Relaxed structures: WRuP2

The amount of Zr in WRuP2 was varied, by putting it in place of one W atom in cells of 32 and 16 atoms. In each cell the atoms and the lattice relaxed.

Zr substituting for W in WRuP2 (Pmn21), 12.5% Zr, relaxed in PBEsol (VASP):
32
Lattice="-6.2466 5.7539 0.0213 6.2466 5.7539 0.0213 0 -5.7769 -6.2377" pbc="T T T"
P -0.056 -3.245 -5.914
P -3.068 2.509 -5.893
P 0.021 2.589 -5.794
P 3.102 2.589 -5.794
Ru 1.562 -1.659 -4.975
Ru -1.446 -1.586 -5.004
Ru -1.678 4.168 -4.983
Ru 1.562 4.347 -4.916
Zr -4.685 1.322 -4.278
W -1.492 1.312 -4.344
W 1.562 1.343 -4.308
W 4.616 1.312 -4.344
P -2.982 -0.456 -3.511
P 0.036 -0.364 -3.48
P 3.087 -0.364 -3.48
P -0.141 5.298 -3.49
P -1.607 3.196 -2.724
P 1.562 3.165 -2.695
P 4.73 3.196 -2.724
P -4.685 3.268 -2.628
Ru -3.139 1.53 -1.91
Ru -0.114 1.543 -1.888
Ru 3.238 1.543 -1.888
Ru 0.015 7.284 -1.888
W -3.093 4.411 -1.176
W 0.024 4.428 -1.21
W 3.1 4.428 -1.21
W -0.03 10.165 -1.155
P -4.685 6.13 -0.478
P 1.562 6.121 -0.352
P -1.529 6.086 -0.342
P 4.653 6.086 -0.342

Zr substituting for W in WRuP2 (Pmn21), 25% Zr, relaxed in PBEsol (VASP):
16
Lattice="6.4626 -0.0162 -0.0198 3.2453 -5.7166 -0.0227 -3.2129 -0.0056 -6.1901" pbc="T T T"
P 3.367 -3.197 -5.882
P -0.119 -3.01 -5.696
Ru 1.797 -1.648 -4.996
Ru -1.791 -1.367 -4.976
Zr 1.65 -4.373 -4.326
W 4.842 -4.389 -4.282
P 0.08 -0.484 -3.576
P 3.127 -0.392 -3.443
P 1.661 -2.452 -2.663
P 4.806 -2.68 -2.596
Ru 3.072 -4.235 -1.917
Ru 6.646 -4.198 -1.935
W 6.45 -1.344 -1.279
W 3.243 -1.328 -1.157
P 4.838 -5.34 -0.549
P 8.109 -5.412 -0.382
